Computed properties of In6Al2SbAs7 (Amm2)

In6Al2SbAs7 was modelled from In3AlP4 (Pmm2; itself made from InP by substitution) by replacing P by As, then replacing As by Sb, then replacing 87.5% of the Sb by As in an ordered pattern.

How was it computed?
Structure relaxed by PBE in the program VASP. Relaxed separately: the machine-learned potential MACE-MPA-0.

Computing times, on virtual CPUs of a shared server
Method | k-points | One run
PBE (VASP) | 4×4×3 | 4.1 min on 2 CPUs
MACE-MPA-0 | n/a | under 1 s on 1 CPU
One run is the wall time to compute the 16-atom cell from scratch, at fixed geometry with those k-points, plus any analysis of its bands, orbitals and charges, which differs between methods.

What does the calculation predict?
Property | Method and value
Formation energy (eV/atom) | PBE gives −0.263, MACE-MPA-0 gives −0.264
Volume per atom (Å³) | PBE gives 28.81, MACE-MPA-0 gives 28.73
Bulk modulus (GPa) | MACE-MPA-0 gives 54

It has no band gap in PBE.

What is known of its stability?
At 0 K, MACE-MPA-0 finds no imaginary vibration at the zone centre. Its PBE energy of mixing from In3AlSb4 and In3AlAs4 in the Pmm2 structure is +9 meV/atom.

Where are the atoms?
{"space_group": "Amm2 (No. 38)", "abc_angstrom": [8.652, 8.683, 12.27], "angles": [90, 90, 90], "sites": [["Al", "4e", 0.5, 0.2378, 0.2571], ["As", "8f", 0.2593, 0.2498, 0.3699], ["As", "2a", 0, 0, 0.1202], ["As", "2a", 0, 0, 0.6209], ["As", "2b", 0.5, 0, 0.1396], ["Sb", "2b", 0.5, 0, 0.6406], ["In", "4d", 0, 0.2507, 0.247], ["In", "4c", 0.2583, 0, 0.9998], ["In", "4c", 0.2485, 0, 0.4955]]}

Al has 3 As at 2.50 to 2.52 and 1 Sb at 2.69 Å.